Orthorhombic W6SeS3 from first principles

This crystal was derived from Nb3S2 (I4/mmm) by replacing Nb by W, then replacing 25% of the S by Se in an ordered pattern.

Structure relaxed by r2SCAN+rVV10 in our DFT code. Also run on that structure: the hybrid HSE06 (our DFT code) and the hybrid HISS (our DFT code). Relaxed separately: rVV10 (our DFT code).

Computing times, on virtual CPUs of a shared AMD EPYC server
Method | k-points | One run
r2SCAN+rVV10 (our DFT code) | 7×7×7 | 2.7 min on 1 CPU
r2SCAN+rVV10 (VASP) | 7×7×7 | not given
rVV10 (our DFT code) | 7×7×7 | 1.7 min on 1 CPU
OFR2 (VASP) | 7×7×7 | not given
HISS (our DFT code) | 7×7×7 | 2.3 min on 8 CPUs
HSE06 (our DFT code) | 7×7×7 | 2.8 min on 8 CPUs
One run is the wall time to compute the 10-atom cell from scratch, at fixed geometry with those k-points, plus any analysis of its bands, orbitals and charges, which differs between methods.

The formation energy's elemental references include the S8 molecule. HSE06 tends to make a metal's bands too wide and its moments too large, so a GGA is often nearer to measurement. HISS tends to make a metal's bands too wide and its moments too large, so a GGA is often nearer to measurement. HISS is a doubly range-separated hybrid on PBE, with exact exchange only at middle range. The density of states is a broadened average over interpolated bands, and can be 20% or more from the value at the Fermi level itself.

The crystal is orthorhombic (Amm2). Its primitive cell in POSCAR format:
W6SeS3
1.0
2.9409 2.9409 0
2.9418 -2.9418 0
1.4705 1.4705 -9.7981
Se S W
1 3 6
Direct
0.1816 0 0.6368
0.6632 0.5 0.6737
0.3298 0.5 0.3404
0.8317 0 0.3365
0 0 0.0001
0.4989 0.5 0.0023
0.3976 0 0.2049
0.8962 0.5 0.2077
0.1002 0.5 0.7996
0.6009 0 0.7981

Property | r2SCAN+rVV10 | HSE06 | rVV10 | HISS
Formation energy (eV/atom) | −0.015 | n/a | −0.003 | n/a
Volume per atom (Å³) | 16.95 | n/a | 17.62 | n/a
Density of states within 0.4 eV of E_F (states/eV per atom) | 0.69 | 0.58 | 0.78 | 0.57

It has no band gap in r2SCAN+rVV10, and the states at the Fermi level are mainly W d. It has none in HISS or HSE06 either.

Its r2SCAN+rVV10 energy of mixing from W3S2 and W3Se2 in the I4/mmm structure is +8 meV/atom.